Relaxed structures from a DFT study of Cr on Be's site in BeO (P63mc)

They can include metastable forms and reference structures, such as a clean host or a free molecule. Learned potentials proposed many of the starting structures, and made any amorphous part.

A periodic cell (Be51CrO52, charge -3, net moment 3 μB), relaxed in HSE06:
104
Lattice="6.7271 6.991 0 -2.6908 9.3213 0 4.0363 2.3303 8.741" pbc="T T T"
Be -1.384 8.703 0.031
Cr 0.187 1.43 0.083
Be 1.311 3.371 0.147
Be -0.339 10.945 0.094
O 1.36 3.884 1.735
O 4.042 3.885 1.656
O 0.022 6.193 1.661
O 2.7 6.215 1.655
O 5.369 6.213 1.667
O 1.353 8.527 1.663
O 4.012 8.541 1.652
O 2.729 10.87 1.658
O 5.388 10.901 1.652
O 4.028 13.206 1.654
O -1.306 8.426 1.758
Be -1.388 10.116 1.803
O 0.123 10.879 1.76
O 6.589 8.598 2.005
Be 2.701 3.076 2.218
Be 1.357 5.426 2.165
Be 4.036 5.431 2.175
Be 0.018 7.74 2.212
Be 2.684 7.765 2.175
Be 1.377 10.077 2.192
Be 4.066 10.094 2.167
Be 2.692 12.422 2.167
Be 5.394 12.44 2.167
Be 4.049 14.77 2.192
Be 5.33 7.76 2.265
Be 6.719 10.118 2.264
O 4.028 5.436 3.829
O 1.35 5.45 3.839
O 2.69 7.77 3.837
O 1.363 10.067 3.836
O 4.06 10.089 3.817
O 2.691 12.424 3.817
O 5.393 12.436 3.816
O 4.023 14.771 3.831
O 2.69 3.112 3.863
O 5.329 7.744 3.91
O 0.023 7.753 3.869
O 8.079 7.763 3.947
O 6.721 10.15 3.914
Be 2.696 10.839 4.32
Be 4.06 13.229 4.322
Be 1.345 3.901 4.386
Be 4.022 3.889 4.358
Be 2.684 6.223 4.363
Be 5.377 6.211 4.393
Be 1.348 8.539 4.384
Be 4.029 8.544 4.405
Be 6.743 8.536 4.355
Be -0.016 10.849 4.355
Be 5.377 10.89 4.396
Be 6.733 13.207 4.384
Be 5.389 15.564 4.361
O 2.684 10.817 5.907
O 4.089 13.245 5.908
O 4.023 3.904 5.976
O 2.67 6.242 5.987
O 5.398 6.222 6.008
O 1.341 8.544 6.025
O 9.432 8.542 6.008
O 4.02 8.554 6.034
O 6.727 8.564 6.033
O 5.355 10.887 6.029
O 8.056 10.903 6.013
O 6.731 13.21 6.024
O 5.398 15.536 6.021
Be 2.742 12.411 6.336
Be 2.662 3.099 6.543
Be 4.036 5.488 6.544
Be 8.072 7.772 6.549
Be 1.35 10.113 6.547
Be 2.687 7.784 6.574
Be 5.387 7.779 6.611
Be 4.011 10.116 6.597
Be 6.709 10.107 6.572
Be 5.364 12.441 6.603
Be 8.074 12.441 6.564
Be 4.051 14.763 6.55
Be 6.724 14.762 6.565
O 2.965 12.259 7.789
O 3.982 5.693 8.085
O 9.198 9.993 8.11
O 6.797 5.456 8.152
O 8.062 7.742 8.205
O 2.661 7.827 8.21
O 5.392 7.889 8.183
O 4.031 10.094 8.228
O 6.699 10.117 8.209
O 5.474 12.401 8.199
O 8.091 12.447 8.203
O 6.742 14.765 8.211
O 8.053 17.101 8.189
Be 6.704 8.543 8.714
Be 4.069 8.561 8.728
Be 9.399 8.552 8.729
Be 5.358 10.896 8.727
Be 8.042 10.87 8.72
Be 6.721 13.195 8.734
Be 9.425 13.258 8.724
Be 5.37 15.527 8.726
Be 8.071 15.574 8.736

A periodic cell (Be51CrO52, charge +4), relaxed in HSE06:
104
Lattice="6.7271 6.991 0 -2.6908 9.3213 0 4.0363 2.3303 8.741" pbc="T T T"
Be 0.016 6.195 0.003
Be 2.699 6.239 0.004
Be 1.32 8.538 0.004
Be 2.68 10.895 0.002
Be 1.37 13.204 0.004
Be 4.024 13.184 0.002
Be 1.522 4.005 0.062
Be 5.361 6.015 0.061
Be -1.328 8.326 0.064
Be 3.841 8.637 0.062
Be 0.185 10.957 0.064
Be 5.219 10.991 0.061
O 0.003 6.21 1.646
O -1.34 8.531 1.648
O 1.338 8.543 1.646
O 4.021 8.547 1.648
O 6.729 8.547 1.551
O 2.702 10.874 1.649
O 5.377 10.889 1.649
O 4.032 13.213 1.649
O 1.354 3.894 1.652
O 4.031 3.876 1.661
O 2.694 6.221 1.651
O 5.371 6.205 1.652
O 0.013 10.872 1.653
Be 2.701 3.107 2.216
Be 4.003 5.414 2.196
Be 1.353 5.482 2.199
Be 0.03 7.736 2.209
Be 2.648 7.763 2.204
Be 1.392 10.079 2.199
Be 4.028 10.109 2.223
Be 2.699 12.423 2.186
Be 5.375 12.473 2.204
Be 4.036 14.742 2.217
Be 5.174 7.656 2.271
Be -1.144 9.973 2.272
Be 6.724 10.335 2.271
O 1.342 5.442 3.827
O 4.038 5.441 3.846
O 0.001 7.766 3.837
O 2.689 7.772 3.831
O 5.38 7.767 3.818
O 8.077 7.761 3.82
O 1.346 10.091 3.826
O 4.04 10.094 3.837
O 6.725 10.106 3.819
O 2.696 12.424 3.848
O 5.386 12.428 3.831
O 4.043 14.761 3.833
O 2.687 3.104 3.852
Be 4.042 3.883 4.27
Be 2.665 6.236 4.342
Be 2.692 10.844 4.34
Be 4.065 13.213 4.34
Be 1.33 3.909 4.354
Be 5.411 6.217 4.353
Be 1.342 8.538 4.377
Be 6.728 8.548 4.364
Be 4.022 8.552 4.387
Be 0.013 10.849 4.354
Be 5.363 10.885 4.386
Be 6.724 13.21 4.377
Be 5.39 15.516 4.388
O 4.036 3.885 6.017
O 2.683 6.218 6.008
O 5.392 6.217 6.007
O 1.346 8.545 6.024
O 4.038 8.541 6.022
O 6.73 8.547 6.005
O 9.418 8.537 6.008
O 2.687 10.865 6.008
O 5.378 10.876 6.022
O 8.066 10.882 6.007
O 4.044 13.21 6.008
O 6.728 13.205 6.024
O 5.381 15.536 6.024
Be 4.036 5.476 6.243
Be 2.724 12.409 6.231
Be 2.658 3.089 6.25
Be 2.689 7.782 6.539
Be 5.386 7.783 6.536
Be 8.06 7.76 6.537
Be 1.345 10.08 6.532
Be 4.046 10.088 6.54
Be 6.711 10.094 6.536
Be 5.396 12.423 6.539
Be 8.059 12.441 6.531
Be 4.052 14.763 6.534
Be 6.729 14.758 6.545
O 4.041 5.45 8.217
O 6.735 5.436 8.218
O 2.689 7.769 8.207
O 5.397 7.772 8.202
O 8.07 7.764 8.208
O 4.032 10.083 8.203
O 6.717 10.105 8.201
O 9.408 10.091 8.215
O 2.699 12.427 8.22
O 5.386 12.427 8.209
O 8.07 12.433 8.214
O 6.726 14.759 8.213
O 8.068 17.084 8.215
Cr 4.03 3.885 8.67

A periodic cell (Be51CrO52, charge -4, net moment 2 μB), relaxed in HSE06:
104
Lattice="6.7271 6.991 0 -2.6908 9.3213 0 4.0363 2.3303 8.741" pbc="T T T"
Cr 0.172 1.455 0.133
Be 1.296 3.368 0.145
Be -1.579 8.831 0.108
Be -0.392 10.954 0.125
Be 5.817 6.53 0.151
O 1.358 3.892 1.741
O 4.039 3.88 1.66
O 0.02 6.194 1.666
O 2.697 6.212 1.661
O 5.368 6.21 1.733
O 1.364 8.523 1.668
O 4.013 8.539 1.658
O 2.73 10.867 1.663
O 5.384 10.909 1.657
O 4.028 13.209 1.66
O -1.287 8.433 1.783
Be -1.42 10.136 1.791
O 0.129 10.877 1.772
O 6.581 8.629 2.045
Be 2.702 3.074 2.217
Be 1.36 5.43 2.161
Be 4.038 5.428 2.157
Be 0.028 7.744 2.204
Be 2.689 7.758 2.168
Be 1.376 10.071 2.193
Be 4.066 10.09 2.168
Be 2.688 12.425 2.164
Be 5.391 12.448 2.165
Be 4.059 14.78 2.213
Be 5.34 7.762 2.278
Be 6.719 10.137 2.274
O 4.024 5.429 3.837
O 1.35 5.453 3.839
O 2.692 7.766 3.836
O 1.366 10.063 3.843
O 4.058 10.088 3.822
O 2.693 12.42 3.82
O 5.392 12.435 3.818
O 4.029 14.763 3.849
O 2.69 3.11 3.868
O 0.026 7.748 3.869
O 5.325 7.744 3.926
O 6.72 10.161 3.923
O 8.073 7.763 3.963
Be 2.694 10.839 4.333
Be 4.06 13.224 4.333
Be 1.344 3.904 4.388
Be 4.023 3.884 4.363
Be 2.686 6.218 4.362
Be 5.376 6.206 4.396
Be 1.348 8.532 4.385
Be 4.026 8.541 4.412
Be 6.741 8.537 4.368
Be -0.022 10.845 4.368
Be 5.376 10.89 4.404
Be 6.734 13.207 4.386
Be 5.391 15.565 4.372
O 2.684 10.818 5.919
O 4.087 13.232 5.915
O 4.029 3.896 5.978
O 2.667 6.234 5.985
O 5.398 6.211 6.011
O 1.339 8.529 6.017
O 4.013 8.544 6.033
O 9.43 8.538 6.008
O 6.712 8.565 6.031
O 5.354 10.885 6.025
O 8.05 10.905 6.005
O 6.731 13.203 6.02
O 5.397 15.52 6.021
Be 2.746 12.4 6.371
Be 2.655 3.092 6.543
Be 4.033 5.476 6.543
Be 2.684 7.778 6.579
Be 5.385 7.771 6.623
Be 8.065 7.768 6.599
Be 1.34 10.098 6.558
Be 4.012 10.109 6.621
Be 6.705 10.099 6.579
Be 5.367 12.43 6.613
Be 8.07 12.436 6.569
Be 4.053 14.751 6.566
Be 6.718 14.756 6.571
O 2.989 12.27 7.821
O 3.967 5.686 8.076
O 9.172 10.035 8.08
O 6.787 5.418 8.163
O 7.974 7.697 8.174
O 2.655 7.808 8.211
O 5.374 7.858 8.192
O 4.079 10.062 8.207
O 6.699 10.104 8.209
O 5.5 12.377 8.191
O 8.084 12.45 8.206
O 6.733 14.748 8.212
O 8.067 17.03 8.155
Be 6.719 8.509 8.694
Be 4.07 8.566 8.719
Be 5.35 10.877 8.715
Be 8.031 10.862 8.713
Be 6.714 13.19 8.733
Be 9.417 13.252 8.721
Be 5.355 15.549 8.709
Be 8.058 15.563 8.73

A periodic cell (Be51CrO52, charge +4), relaxed in HSE06:
104
Lattice="6.7271 6.991 0 -2.6908 9.3213 0 4.0363 2.3303 8.741" pbc="T T T"
Be 1.472 3.98 0.044
Be 5.352 6.049 0.05
Be 2.694 6.229 0.004
Be -1.325 8.377 0.041
Be 1.33 8.54 -0.001
Be 3.876 8.612 0.047
Be 0.141 10.93 0.044
Be 2.686 10.892 0
Be 5.261 10.979 0.04
Be 1.358 13.2 0.003
Be 4.025 13.192 0
O 0.001 6.215 1.644
O -1.346 8.537 1.638
O 1.337 8.545 1.645
O 6.731 8.552 1.588
O 2.694 10.876 1.647
O 5.379 10.887 1.641
O 4.031 13.21 1.646
O 1.352 3.893 1.653
O 4.031 3.88 1.656
O 2.693 6.221 1.653
O 5.371 6.206 1.654
O 4.023 8.551 1.651
O 0.005 10.875 1.651
Be 2.7 3.111 2.2
Be 4.011 5.42 2.191
Be 1.349 5.466 2.187
Be 5.248 7.697 2.239
Be 0.01 7.755 2.184
Be 2.658 7.766 2.191
Be -1.243 10.03 2.222
Be 1.363 10.091 2.183
Be 4.023 10.114 2.198
Be 6.724 10.227 2.223
Be 2.688 12.43 2.177
Be 5.374 12.46 2.182
Be 4.032 14.746 2.199
O 1.344 5.445 3.827
O 4.037 5.435 3.848
O -0.009 7.768 3.825
O 2.689 7.775 3.83
O 5.382 7.769 3.819
O 8.069 7.761 3.815
O 1.34 10.088 3.823
O 4.038 10.103 3.828
O 6.727 10.102 3.816
O 2.688 12.424 3.843
O 5.382 12.434 3.823
O 4.037 14.756 3.827
O 2.692 3.105 3.854
Be 4.044 3.883 4.306
Be 1.34 3.894 4.354
Be 2.691 6.217 4.361
Be 5.401 6.211 4.363
Be 1.367 8.531 4.389
Be 4.047 8.538 4.388
Be 6.732 8.541 4.372
Be 0.004 10.851 4.355
Be 2.704 10.852 4.363
Be 5.394 10.865 4.389
Be 4.059 13.208 4.362
Be 6.753 13.194 4.39
Be 5.385 15.524 4.386
O 2.689 6.221 6.007
O 5.395 6.219 6.006
O 1.347 8.544 6.016
O 4.043 8.541 6.014
O 6.732 8.548 6.006
O 9.415 8.533 6.005
O 2.691 10.862 6.005
O 5.383 10.875 6.013
O 8.065 10.88 6.005
O 4.046 13.205 6.006
O 6.734 13.203 6.016
O 5.383 15.533 6.017
O 4.034 3.881 6.086
Be 2.647 3.082 6.317
Be 4.041 5.494 6.39
Be 2.736 12.401 6.388
Be 2.686 7.782 6.548
Be 5.392 7.781 6.546
Be 8.058 7.758 6.547
Be 1.339 10.089 6.541
Be 4.04 10.089 6.547
Be 6.713 10.093 6.548
Be 8.067 12.439 6.542
Be 4.048 14.765 6.543
Be 5.39 12.43 6.551
Be 6.72 14.764 6.557
O 6.733 5.436 8.211
O 4.069 5.506 8.17
O 2.689 7.78 8.2
O 5.394 7.777 8.201
O 8.063 7.757 8.204
O 4.036 10.088 8.196
O 6.712 10.103 8.2
O 9.342 10.058 8.235
O 2.763 12.424 8.171
O 5.395 12.428 8.202
O 8.08 12.432 8.208
O 6.727 14.76 8.205
O 8.067 17.092 8.208
Cr 4.017 3.874 8.613
Be 4.053 8.535 8.74

A periodic cell (Be51CrO52, charge +4), relaxed in DD-RSH-CAM:
104
Lattice="6.7271 6.991 0 -2.6908 9.3213 0 4.0363 2.3303 8.741" pbc="T T T"
Be 0.017 6.192 0.005
Be 2.7 6.241 0.006
Be 1.317 8.538 0.006
Be 2.675 10.897 0.004
Be 1.374 13.207 0.003
Be 4.023 13.179 0.003
Be 1.536 4.012 0.071
Be 5.365 6.002 0.069
Be -1.329 8.31 0.072
Be 3.827 8.646 0.071
Be 0.193 10.966 0.07
Be 5.204 10.996 0.069
O 0.004 6.208 1.648
O 1.336 8.544 1.649
O 6.727 8.546 1.556
O 1.354 3.898 1.655
O 4.03 3.875 1.659
O 2.697 6.223 1.652
O 5.366 6.204 1.655
O -1.336 8.528 1.651
O 4.017 8.545 1.651
O 0.015 10.87 1.655
O 2.703 10.875 1.652
O 5.377 10.893 1.652
O 4.032 13.213 1.651
Be 2.702 3.107 2.216
Be 4.001 5.409 2.195
Be 1.357 5.486 2.198
Be 0.032 7.731 2.211
Be 2.643 7.764 2.205
Be 1.395 10.08 2.2
Be 4.027 10.11 2.225
Be 2.698 12.424 2.186
Be 5.372 12.476 2.205
Be 4.036 14.741 2.218
Be 5.164 7.65 2.277
Be -1.132 9.966 2.277
Be 6.724 10.348 2.277
O 2.687 3.103 3.849
O 1.34 5.443 3.825
O 4.036 5.445 3.844
O 0.002 7.766 3.838
O 2.689 7.772 3.831
O 5.376 7.766 3.82
O 8.081 7.759 3.821
O 1.347 10.087 3.826
O 4.039 10.094 3.837
O 6.725 10.11 3.82
O 2.699 12.423 3.847
O 5.388 12.429 3.832
O 4.045 14.761 3.83
Be 1.33 3.912 4.349
Be 4.043 3.884 4.258
Be 2.66 6.236 4.337
Be 5.414 6.216 4.348
Be 0.015 10.847 4.349
Be 2.691 10.842 4.335
Be 4.068 13.215 4.334
Be 1.343 8.536 4.378
Be 6.729 8.548 4.361
Be 4.019 8.553 4.388
Be 5.362 10.886 4.388
Be 6.724 13.212 4.378
Be 5.391 15.514 4.388
O 4.036 3.884 5.988
O 2.686 6.216 6.003
O 5.389 6.215 6.002
O 1.347 8.547 6.026
O 4.038 8.54 6.024
O 6.73 8.548 6.003
O 9.419 8.54 6.002
O 2.688 10.868 6.003
O 5.378 10.877 6.024
O 8.068 10.88 6.003
O 4.04 13.209 6.003
O 6.729 13.204 6.026
O 5.38 15.535 6.025
Be 2.662 3.092 6.224
Be 4.035 5.471 6.217
Be 2.72 12.41 6.206
Be 2.689 7.779 6.538
Be 5.387 7.782 6.535
Be 8.061 7.761 6.535
Be 1.346 10.082 6.528
Be 4.044 10.088 6.539
Be 6.712 10.095 6.535
Be 5.393 12.424 6.538
Be 8.061 12.44 6.527
Be 4.05 14.762 6.528
Be 6.73 14.758 6.543
O 4.038 5.418 8.23
O 6.74 5.442 8.22
O 2.689 7.765 8.209
O 5.399 7.77 8.204
O 8.075 7.768 8.208
O 4.03 10.082 8.206
O 6.718 10.108 8.203
O 9.437 10.105 8.227
O 2.674 12.444 8.233
O 5.381 12.43 8.21
O 8.063 12.435 8.218
O 6.726 14.758 8.212
O 8.07 17.077 8.219
Cr 4.034 3.887 8.7

A periodic cell (Be51CrO52, charge +3, net moment 1 μB), relaxed in DD-RSH-CAM:
104
Lattice="6.7271 6.991 0 -2.6908 9.3213 0 4.0363 2.3303 8.741" pbc="T T T"
Be 5.359 6.064 0.044
Be 0.01 6.202 0.006
Be 2.696 6.232 0.006
Be -1.328 8.384 0.045
Be 1.322 8.537 0.005
Be 0.155 10.934 0.049
Be 2.683 10.891 0.003
Be 1.364 13.203 0.004
Be 4.024 13.192 0.003
Be 1.484 3.987 0.054
Be 3.87 8.615 0.05
Be 5.252 10.978 0.056
O -1.342 8.534 1.648
O 1.341 8.543 1.648
O 4.024 8.548 1.643
O 6.726 8.538 1.595
O 0.009 10.874 1.647
O 2.695 10.874 1.649
O 1.355 3.896 1.657
O 4.032 3.881 1.658
O 0.001 6.213 1.65
O 2.693 6.219 1.653
O 5.371 6.206 1.652
O 5.374 10.889 1.656
O 4.032 13.21 1.651
Be 2.702 3.11 2.207
Be 4.015 5.424 2.193
Be 1.349 5.472 2.198
Be 0.018 7.749 2.203
Be 5.256 7.704 2.234
Be 2.662 7.764 2.199
Be -1.224 10.024 2.235
Be 1.374 10.083 2.196
Be 4.024 10.109 2.215
Be 2.696 12.425 2.185
Be 5.376 12.463 2.203
Be 4.036 14.744 2.206
Be 6.724 10.264 2.25
O 2.692 3.106 3.845
O 1.342 5.442 3.83
O 0 7.766 3.837
O 2.688 7.77 3.831
O 5.381 7.769 3.816
O 8.074 7.765 3.817
O 1.346 10.093 3.828
O 4.036 10.095 3.836
O 6.726 10.105 3.822
O 2.69 12.427 3.843
O 5.382 12.43 3.835
O 4.041 14.76 3.831
O 4.036 5.434 3.853
Be 4.041 3.874 4.29
Be 2.666 6.232 4.34
Be 5.407 6.22 4.343
Be 2.689 10.855 4.349
Be 4.051 13.21 4.348
Be 1.337 3.901 4.356
Be 1.341 8.541 4.372
Be 4.025 8.549 4.377
Be 6.728 8.547 4.365
Be 0.008 10.856 4.353
Be 5.367 10.883 4.379
Be 6.722 13.21 4.373
Be 5.389 15.523 4.375
O 2.685 6.217 6.007
O 5.389 6.217 6.004
O 1.345 8.544 6.023
O 4.037 8.54 6.02
O 6.728 8.546 6.01
O 9.416 8.536 6.005
O 2.688 10.866 6.008
O 5.378 10.875 6.021
O 8.067 10.879 6.007
O 4.041 13.207 6.01
O 6.728 13.204 6.024
O 5.379 15.534 6.021
O 4.036 3.886 6.059
Be 4.036 5.477 6.257
Be 2.649 3.081 6.365
Be 2.732 12.402 6.365
Be 2.688 7.781 6.543
Be 5.384 7.782 6.541
Be 8.062 7.758 6.54
Be 1.344 10.081 6.535
Be 4.043 10.087 6.541
Be 6.712 10.095 6.537
Be 5.394 12.424 6.54
Be 8.06 12.436 6.533
Be 4.05 14.76 6.533
Be 6.728 14.758 6.548
O 6.729 5.432 8.218
O 2.684 7.772 8.21
O 5.397 7.773 8.206
O 8.068 7.759 8.209
O 9.398 10.049 8.176
O 4.032 10.081 8.205
O 6.716 10.104 8.203
O 2.709 12.382 8.178
O 5.388 12.428 8.209
O 8.075 12.429 8.216
O 6.725 14.757 8.213
O 8.067 17.08 8.217
O 4.04 5.494 8.264
Cr 4.034 3.898 8.647

A periodic cell (Be51CrO52, charge +2, net moment 2 μB), relaxed in DD-RSH-CAM:
104
Lattice="6.7271 6.991 0 -2.6908 9.3213 0 4.0363 2.3303 8.741" pbc="T T T"
Be 1.434 3.971 0.03
Be 5.341 6.097 0.03
Be 0.009 6.211 0.002
Be 2.689 6.224 0.003
Be -1.312 8.424 0.029
Be 1.337 8.537 0.002
Be 3.916 8.576 0.029
Be 0.122 10.899 0.03
Be 2.696 10.886 0.002
Be 5.301 10.968 0.029
Be 1.353 13.195 0.001
Be 4.024 13.203 0.002
O 1.353 3.889 1.648
O 0.002 6.213 1.647
O 5.373 6.207 1.648
O -1.343 8.537 1.644
O 1.343 8.544 1.647
O 4.028 8.547 1.644
O 6.726 8.544 1.621
O 0.008 10.875 1.648
O 2.696 10.877 1.65
O 5.38 10.883 1.644
O 4.033 13.208 1.65
O 4.034 3.88 1.655
O 2.693 6.216 1.652
Be 2.699 3.109 2.192
Be 4.021 5.429 2.188
Be 1.346 5.456 2.192
Be 5.321 7.737 2.21
Be 0.014 7.757 2.195
Be 2.675 7.765 2.193
Be -1.288 10.061 2.21
Be 1.363 10.088 2.191
Be 4.03 10.105 2.196
Be 6.726 10.166 2.21
Be 2.694 12.427 2.182
Be 5.383 12.446 2.192
Be 4.037 14.748 2.195
O 1.344 5.439 3.829
O 0.001 7.767 3.833
O 2.691 7.768 3.831
O 5.383 7.768 3.82
O 8.073 7.767 3.821
O 1.346 10.095 3.829
O 4.038 10.097 3.829
O 6.728 10.098 3.82
O 5.383 12.429 3.83
O 4.039 14.76 3.828
O 2.698 3.11 3.85
O 4.037 5.428 3.852
O 2.685 12.431 3.852
Be 4.039 3.882 4.292
Be 1.335 3.896 4.354
Be 2.677 6.224 4.354
Be 5.397 6.217 4.354
Be 1.343 8.542 4.365
Be 4.031 8.546 4.366
Be 6.728 8.546 4.364
Be 0.005 10.859 4.354
Be 2.691 10.859 4.352
Be 5.375 10.879 4.366
Be 4.051 13.21 4.352
Be 6.726 13.208 4.365
Be 5.386 15.528 4.366
O 2.686 6.226 6.006
O 5.391 6.223 6.004
O 4.039 8.541 6.015
O 6.73 8.548 6.011
O 9.41 8.533 6.004
O 1.342 8.55 6.018
O 2.694 10.864 6.006
O 5.379 10.875 6.014
O 8.06 10.878 6.004
O 4.049 13.205 6.006
O 6.734 13.206 6.018
O 5.379 15.531 6.016
O 4.036 3.884 6.203
Be 2.617 3.065 6.449
Be 4.037 5.521 6.45
Be 2.764 12.386 6.45
Be 2.683 7.788 6.54
Be 5.389 7.784 6.54
Be 8.059 7.751 6.54
Be 1.342 10.09 6.536
Be 4.047 10.084 6.54
Be 6.709 10.097 6.54
Be 5.404 12.426 6.541
Be 8.067 12.436 6.536
Be 4.046 14.759 6.535
Be 6.728 14.759 6.546
O 6.723 5.427 8.21
O 4.04 5.578 8.173
O 8.057 7.745 8.204
O 2.679 7.792 8.203
O 5.395 7.783 8.202
O 9.294 10.027 8.172
O 4.044 10.079 8.2
O 6.707 10.098 8.201
O 2.813 12.359 8.174
O 5.409 12.426 8.204
O 8.085 12.427 8.209
O 6.727 14.759 8.208
O 8.066 17.1 8.21
Cr 4.035 3.883 8.556

A periodic cell (Be51CrO52, charge +1, net moment 3 μB), relaxed in DD-RSH-CAM:
104
Lattice="6.7271 6.991 0 -2.6908 9.3213 0 4.0363 2.3303 8.741" pbc="T T T"
Be 1.392 3.949 0.01
Be 5.295 6.142 0.012
Be -1.276 8.472 0.01
Be 3.919 8.547 0.011
Be 0.123 10.871 0.013
Be 2.721 10.887 -0.001
Be 5.348 10.952 0.008
Be 1.34 13.188 -0.001
Be 4.026 13.227 -0.001
O 0.003 6.214 1.647
O 5.365 6.208 1.649
O -1.339 8.541 1.643
O 1.342 8.547 1.65
O 4.02 8.549 1.65
O 5.383 10.883 1.644
O 4.033 13.214 1.649
O 1.354 3.885 1.651
O 4.035 3.88 1.66
O 2.69 6.215 1.654
O 6.727 8.533 1.65
O 0.016 10.877 1.656
O 2.7 10.883 1.654
Be 2.697 3.106 2.187
Be 1.345 5.445 2.186
Be 4.023 5.431 2.189
Be 0.009 7.764 2.188
Be 2.68 7.768 2.19
Be 5.352 7.758 2.194
Be -1.319 10.084 2.196
Be 1.359 10.095 2.189
Be 4.036 10.103 2.185
Be 6.726 10.12 2.188
Be 2.694 12.43 2.181
Be 5.385 12.438 2.183
Be 4.035 14.759 2.181
O 1.345 5.441 3.828
O 0.003 7.769 3.831
O 2.689 7.767 3.833
O 5.378 7.765 3.824
O 8.074 7.767 3.825
O 1.35 10.097 3.833
O 4.038 10.097 3.829
O 6.726 10.098 3.821
O 5.385 12.43 3.825
O 4.038 14.762 3.824
O 2.7 3.112 3.858
O 4.035 5.423 3.861
O 2.684 12.436 3.856
Be 4.037 3.878 4.319
Be 1.331 3.894 4.354
Be 2.68 6.222 4.362
Be 5.392 6.217 4.359
Be 1.344 8.545 4.366
Be 4.034 8.543 4.363
Be 6.726 8.546 4.359
Be 0.001 10.861 4.357
Be 2.695 10.863 4.358
Be 5.378 10.878 4.359
Be 4.054 13.212 4.353
Be 6.729 13.21 4.362
Be 5.385 15.532 4.361
O 2.686 6.226 6.008
O 5.395 6.22 6.004
O 4.04 8.54 6.013
O 6.725 8.548 6.01
O 9.402 8.529 6.001
O 1.343 8.556 6.019
O 2.699 10.859 6.004
O 5.376 10.878 6.011
O 8.044 10.885 5.994
O 4.066 13.212 5.995
O 6.739 13.213 6.013
O 5.381 15.532 6.011
O 4.035 3.866 6.275
Be 4.04 5.535 6.52
Be 8.054 7.748 6.543
Be 2.683 7.789 6.546
Be 5.389 7.779 6.544
Be 9.295 10.042 6.511
Be 1.34 10.102 6.541
Be 4.048 10.081 6.542
Be 6.7 10.099 6.545
Be 2.812 12.373 6.51
Be 5.415 12.431 6.545
Be 8.07 12.438 6.543
Be 4.05 14.758 6.543
Be 6.73 14.764 6.548
O 6.727 5.422 8.205
O 4.044 5.631 8.171
O 8.036 7.722 8.203
O 2.671 7.808 8.202
O 5.395 7.785 8.201
O 9.144 9.991 8.156
O 4.053 10.062 8.198
O 6.668 10.098 8.201
O 2.96 12.329 8.158
O 5.454 12.432 8.204
O 8.092 12.431 8.203
O 6.733 14.77 8.206
O 8.062 17.142 8.205
Cr 4.021 3.815 8.478
Be 4.045 8.539 8.739
Be 6.713 8.551 8.739
Be 5.373 10.872 8.739

A periodic cell (Be51CrO52, net moment 4 μB), relaxed in DD-RSH-CAM:
104
Lattice="6.7271 6.991 0 -2.6908 9.3213 0 4.0363 2.3303 8.741" pbc="T T T"
Be 2.724 10.878 0
Be 1.329 13.176 0.001
Be 4.016 13.233 0
O -1.343 8.54 1.649
O 4.029 8.546 1.649
O 5.383 10.886 1.65
O 1.35 3.888 1.656
O 4.031 3.875 1.662
O 0.001 6.211 1.65
O 2.695 6.217 1.658
O 5.368 6.209 1.657
O 1.34 8.545 1.651
O 0.007 10.871 1.657
O 2.699 10.88 1.657
O 4.027 13.212 1.657
O 6.725 8.544 1.788
Be 2.69 3.103 2.191
Be 1.346 5.442 2.185
Be 4.03 5.428 2.195
Be 0.001 7.764 2.185
Be 2.686 7.77 2.185
Be 5.365 7.762 2.216
Be -1.335 10.088 2.216
Be 1.352 10.095 2.185
Be 4.042 10.099 2.181
Be 6.726 10.114 2.216
Be 2.687 12.43 2.192
Be 5.381 12.435 2.184
Be 4.033 14.763 2.181
O 1.344 5.441 3.829
O 0 7.766 3.834
O 2.688 7.771 3.832
O 1.348 10.095 3.829
O 4.041 10.096 3.83
O 5.382 12.43 3.831
O 4.037 14.762 3.828
O 2.696 3.109 3.861
O 4.034 5.424 3.862
O 5.369 7.763 3.853
O 8.08 7.759 3.853
O 6.725 10.111 3.853
O 2.682 12.432 3.861
Be 1.336 3.894 4.37
Be 4.033 3.881 4.391
Be 2.681 6.223 4.362
Be 5.389 6.216 4.369
Be 1.342 8.544 4.365
Be 4.032 8.544 4.374
Be 6.727 8.546 4.369
Be 0.002 10.862 4.369
Be 2.692 10.861 4.361
Be 5.376 10.88 4.373
Be 4.046 13.212 4.36
Be 6.728 13.207 4.365
Be 5.383 15.529 4.373
O 2.675 6.238 5.996
O 5.403 6.229 6.001
O 4.036 8.538 6.02
O 9.407 8.52 6
O 1.336 8.551 6.014
O 6.732 8.551 6.019
O 2.694 10.848 5.995
O 5.371 10.879 6.02
O 8.049 10.888 6.001
O 4.063 13.208 5.995
O 6.735 13.21 6.014
O 5.379 15.523 6.019
O 4.035 3.884 6.194
Be 4.036 5.553 6.539
Be 9.317 10.041 6.54
Be 1.338 10.099 6.548
Be 2.79 12.37 6.537
Be 8.076 12.436 6.547
Be 4.038 14.751 6.549
Be 8.059 7.745 6.555
Be 2.676 7.79 6.556
Be 5.394 7.782 6.556
Be 4.041 10.081 6.557
Be 6.707 10.102 6.555
Be 5.406 12.43 6.555
Be 6.727 14.759 6.554
O 4.037 5.781 8.127
O 9.118 9.926 8.128
O 2.989 12.256 8.125
O 6.713 5.412 8.204
O 8.032 7.699 8.207
O 2.65 7.835 8.205
O 5.415 7.813 8.205
O 4.059 10.046 8.202
O 6.67 10.103 8.203
O 5.46 12.429 8.206
O 8.1 12.43 8.201
O 6.726 14.759 8.209
O 8.057 17.113 8.202
Cr 4.036 3.883 8.584
Be 5.404 6.289 8.737
Be 4.045 8.539 8.735
Be 9.345 8.487 8.738
Be 6.727 8.556 8.738
Be 2.745 10.817 8.734
Be 5.371 10.869 8.736
Be 7.994 10.857 8.734
Be 4.12 13.174 8.737
Be 9.403 13.295 8.735
